Relaxed structures: Hf2CuIn

In Hf2CuIn, every Cu atom was replaced by Li, Pd or Ag. Each began in the structure of Hf2CuIn, and the atoms and the lattice relaxed within its symmetry.

Hf2CuIn (P4/mmm), relaxed in PBEsol (our DFT code):
{"group": "P4/mmm", "cell": {"a": 3.062, "c": 7.879}, "sites": [["Cu", "1c", 0.5, 0.5, 0], ["Hf", "2g", 0, 0, 0.2204], ["In", "1d", 0.5, 0.5, 0.5]]}

Hf2CuIn (P4/mmm), relaxed in WC (Quantum ESPRESSO):
{"group": "P4/mmm", "cell": {"a": 3.064, "c": 7.884}, "sites": [["Cu", "1c", 0.5, 0.5, 0], ["Hf", "2g", 0, 0, 0.2202], ["In", "1d", 0.5, 0.5, 0.5]]}

Hf2CuIn (P4/mmm), relaxed in rSCAN (VASP):
{"group": "P4/mmm", "cell": {"a": 3.093, "c": 7.872}, "sites": [["Cu", "1c", 0.5, 0.5, 0], ["Hf", "2g", 0, 0, 0.2198], ["In", "1d", 0.5, 0.5, 0.5]]}

Hf2CuIn (P4/mmm), relaxed in r2SCAN-L (VASP):
{"group": "P4/mmm", "cell": {"a": 3.101, "c": 7.913}, "sites": [["Cu", "1c", 0.5, 0.5, 0], ["Hf", "2g", 0, 0, 0.2201], ["In", "1d", 0.5, 0.5, 0.5]]}

Hf2CuIn (P4/mmm), relaxed in HSE06 (our DFT code):
{"group": "P4/mmm", "cell": {"a": 3.182, "c": 7.611}, "sites": [["Cu", "1c", 0.5, 0.5, 0], ["Hf", "2g", 0, 0, 0.221], ["In", "1d", 0.5, 0.5, 0.5]]}

Hf2CuIn (P4/mmm), relaxed in HISS (our DFT code):
{"group": "P4/mmm", "cell": {"a": 3.188, "c": 7.544}, "sites": [["Cu", "1c", 0.5, 0.5, 0], ["Hf", "2g", 0, 0, 0.2215], ["In", "1d", 0.5, 0.5, 0.5]]}

Hf2CuIn (P4/mmm), relaxed in LDA (SIESTA):
{"group": "P4/mmm", "cell": {"a": 3.017, "c": 7.817}, "sites": [["Cu", "1c", 0.5, 0.5, 0], ["Hf", "2g", 0, 0, 0.2196], ["In", "1d", 0.5, 0.5, 0.5]]}

Hf2LiIn (P4/mmm), relaxed in PBEsol (our DFT code):
{"group": "P4/mmm", "cell": {"a": 3.336, "c": 6.891}, "sites": [["Hf", "2g", 0, 0, 0.2265], ["In", "1d", 0.5, 0.5, 0.5], ["Li", "1c", 0.5, 0.5, 0]]}

Hf2LiIn (P4/mmm), relaxed in WC (Quantum ESPRESSO):
{"group": "P4/mmm", "cell": {"a": 3.346, "c": 6.878}, "sites": [["Hf", "2g", 0, 0, 0.2269], ["In", "1d", 0.5, 0.5, 0.5], ["Li", "1c", 0.5, 0.5, 0]]}

Hf2LiIn (P4/mmm), relaxed in rSCAN (VASP):
{"group": "P4/mmm", "cell": {"a": 3.366, "c": 6.908}, "sites": [["Hf", "2g", 0, 0, 0.2268], ["In", "1d", 0.5, 0.5, 0.5], ["Li", "1c", 0.5, 0.5, 0]]}

Hf2LiIn (P4/mmm), relaxed in r2SCAN-L (VASP):
{"group": "P4/mmm", "cell": {"a": 3.36, "c": 6.964}, "sites": [["Hf", "2g", 0, 0, 0.226], ["In", "1d", 0.5, 0.5, 0.5], ["Li", "1c", 0.5, 0.5, 0]]}

Hf2LiIn (P4/mmm), relaxed in HSE06 (our DFT code):
{"group": "P4/mmm", "cell": {"a": 3.365, "c": 6.986}, "sites": [["Hf", "2g", 0, 0, 0.2261], ["In", "1d", 0.5, 0.5, 0.5], ["Li", "1c", 0.5, 0.5, 0]]}

Hf2LiIn (P4/mmm), relaxed in HISS (our DFT code):
{"group": "P4/mmm", "cell": {"a": 3.362, "c": 6.962}, "sites": [["Hf", "2g", 0, 0, 0.2265], ["In", "1d", 0.5, 0.5, 0.5], ["Li", "1c", 0.5, 0.5, 0]]}

Hf2LiIn (P4/mmm), relaxed in LDA (SIESTA):
{"group": "P4/mmm", "cell": {"a": 3.277, "c": 6.872}, "sites": [["Hf", "2g", 0, 0, 0.2251], ["In", "1d", 0.5, 0.5, 0.5], ["Li", "1c", 0.5, 0.5, 0]]}

Hf2PdIn (P4/mmm), relaxed in PBEsol (our DFT code):
{"group": "P4/mmm", "cell": {"a": 3.061, "c": 8.156}, "sites": [["Hf", "2g", 0, 0, 0.2281], ["In", "1d", 0.5, 0.5, 0.5], ["Pd", "1c", 0.5, 0.5, 0]]}

Hf2PdIn (P4/mmm), relaxed in WC (Quantum ESPRESSO):
{"group": "P4/mmm", "cell": {"a": 3.066, "c": 8.155}, "sites": [["Hf", "2g", 0, 0, 0.2281], ["In", "1d", 0.5, 0.5, 0.5], ["Pd", "1c", 0.5, 0.5, 0]]}

Hf2PdIn (P4/mmm), relaxed in rSCAN (VASP):
{"group": "P4/mmm", "cell": {"a": 3.083, "c": 8.195}, "sites": [["Hf", "2g", 0, 0, 0.2278], ["In", "1d", 0.5, 0.5, 0.5], ["Pd", "1c", 0.5, 0.5, 0]]}

Hf2PdIn (P4/mmm), relaxed in r2SCAN-L (VASP):
{"group": "P4/mmm", "cell": {"a": 3.097, "c": 8.22}, "sites": [["Hf", "2g", 0, 0, 0.2282], ["In", "1d", 0.5, 0.5, 0.5], ["Pd", "1c", 0.5, 0.5, 0]]}

Hf2PdIn (P4/mmm), relaxed in HSE06 (our DFT code):
{"group": "P4/mmm", "cell": {"a": 3.118, "c": 8.142}, "sites": [["Hf", "2g", 0, 0, 0.227], ["In", "1d", 0.5, 0.5, 0.5], ["Pd", "1c", 0.5, 0.5, 0]]}

Hf2PdIn (P4/mmm), relaxed in HISS (our DFT code):
{"group": "P4/mmm", "cell": {"a": 3.117, "c": 8.116}, "sites": [["Hf", "2g", 0, 0, 0.2275], ["In", "1d", 0.5, 0.5, 0.5], ["Pd", "1c", 0.5, 0.5, 0]]}

Hf2PdIn (P4/mmm), relaxed in LDA (SIESTA):
{"group": "P4/mmm", "cell": {"a": 3.022, "c": 8.074}, "sites": [["Hf", "2g", 0, 0, 0.2278], ["In", "1d", 0.5, 0.5, 0.5], ["Pd", "1c", 0.5, 0.5, 0]]}

Hf2AgIn (P4/mmm), relaxed in PBEsol (our DFT code):
{"group": "P4/mmm", "cell": {"a": 3.078, "c": 8.337}, "sites": [["Ag", "1c", 0.5, 0.5, 0], ["Hf", "2g", 0, 0, 0.2388], ["In", "1d", 0.5, 0.5, 0.5]]}

Hf2AgIn (P4/mmm), relaxed in WC (Quantum ESPRESSO):
{"group": "P4/mmm", "cell": {"a": 3.083, "c": 8.339}, "sites": [["Ag", "1c", 0.5, 0.5, 0], ["Hf", "2g", 0, 0, 0.2387], ["In", "1d", 0.5, 0.5, 0.5]]}

Hf2AgIn (P4/mmm), relaxed in rSCAN (VASP):
{"group": "P4/mmm", "cell": {"a": 3.095, "c": 8.419}, "sites": [["Ag", "1c", 0.5, 0.5, 0], ["Hf", "2g", 0, 0, 0.2388], ["In", "1d", 0.5, 0.5, 0.5]]}

Hf2AgIn (P4/mmm), relaxed in r2SCAN-L (VASP):
{"group": "P4/mmm", "cell": {"a": 3.101, "c": 8.487}, "sites": [["Ag", "1c", 0.5, 0.5, 0], ["Hf", "2g", 0, 0, 0.2397], ["In", "1d", 0.5, 0.5, 0.5]]}

Hf2AgIn (P4/mmm), relaxed in HSE06 (our DFT code):
{"group": "P4/mmm", "cell": {"a": 3.112, "c": 8.481}, "sites": [["Ag", "1c", 0.5, 0.5, 0], ["Hf", "2g", 0, 0, 0.2397], ["In", "1d", 0.5, 0.5, 0.5]]}

Hf2AgIn (P4/mmm), relaxed in HISS (our DFT code):
{"group": "P4/mmm", "cell": {"a": 3.101, "c": 8.522}, "sites": [["Ag", "1c", 0.5, 0.5, 0], ["Hf", "2g", 0, 0, 0.2399], ["In", "1d", 0.5, 0.5, 0.5]]}

Hf2AgIn (P4/mmm), relaxed in LDA (SIESTA):
{"group": "P4/mmm", "cell": {"a": 3.04, "c": 8.255}, "sites": [["Ag", "1c", 0.5, 0.5, 0], ["Hf", "2g", 0, 0, 0.2381], ["In", "1d", 0.5, 0.5, 0.5]]}

Hf2PdIn (P4/mmm), held on the lattice of Hf2CuIn, relaxed in r2SCAN (our DFT code):
{"group": "P4/mmm", "cell": {"a": 3.097, "c": 7.89}, "sites": [["Hf", "2g", 0, 0, 0.2293], ["In", "1d", 0.5, 0.5, 0.5], ["Pd", "1c", 0.5, 0.5, 0]]}

Hf2PdIn (P4/mmm), held on the lattice of Hf2CuIn, relaxed in PBEsol (our DFT code):
{"group": "P4/mmm", "cell": {"a": 3.062, "c": 7.879}, "sites": [["Hf", "2g", 0, 0, 0.2296], ["In", "1d", 0.5, 0.5, 0.5], ["Pd", "1c", 0.5, 0.5, 0]]}

Hf2PdIn (P4/mmm), held on the lattice of Hf2CuIn, relaxed in WC (Quantum ESPRESSO):
{"group": "P4/mmm", "cell": {"a": 3.064, "c": 7.884}, "sites": [["Hf", "2g", 0, 0, 0.2297], ["In", "1d", 0.5, 0.5, 0.5], ["Pd", "1c", 0.5, 0.5, 0]]}

Hf2PdIn (P4/mmm), held on the lattice of Hf2CuIn, relaxed in rSCAN (VASP):
{"group": "P4/mmm", "cell": {"a": 3.093, "c": 7.873}, "sites": [["Hf", "2g", 0, 0, 0.2292], ["In", "1d", 0.5, 0.5, 0.5], ["Pd", "1c", 0.5, 0.5, 0]]}

Hf2PdIn (P4/mmm), held on the lattice of Hf2CuIn, relaxed in r2SCAN-L (VASP):
{"group": "P4/mmm", "cell": {"a": 3.101, "c": 7.913}, "sites": [["Hf", "2g", 0, 0, 0.2297], ["In", "1d", 0.5, 0.5, 0.5], ["Pd", "1c", 0.5, 0.5, 0]]}

Hf2PdIn (P4/mmm), held on the lattice of Hf2CuIn, relaxed in HSE06 (our DFT code):
{"group": "P4/mmm", "cell": {"a": 3.182, "c": 7.609}, "sites": [["Hf", "2g", 0, 0, 0.2288], ["In", "1d", 0.5, 0.5, 0.5], ["Pd", "1c", 0.5, 0.5, 0]]}

Hf2PdIn (P4/mmm), held on the lattice of Hf2CuIn, relaxed in HISS (our DFT code):
{"group": "P4/mmm", "cell": {"a": 3.188, "c": 7.542}, "sites": [["Hf", "2g", 0, 0, 0.2289], ["In", "1d", 0.5, 0.5, 0.5], ["Pd", "1c", 0.5, 0.5, 0]]}

Hf2PdIn (P4/mmm), held on the lattice of Hf2CuIn, relaxed in LDA (SIESTA):
{"group": "P4/mmm", "cell": {"a": 3.017, "c": 7.817}, "sites": [["Hf", "2g", 0, 0, 0.2293], ["In", "1d", 0.5, 0.5, 0.5], ["Pd", "1c", 0.5, 0.5, 0]]}
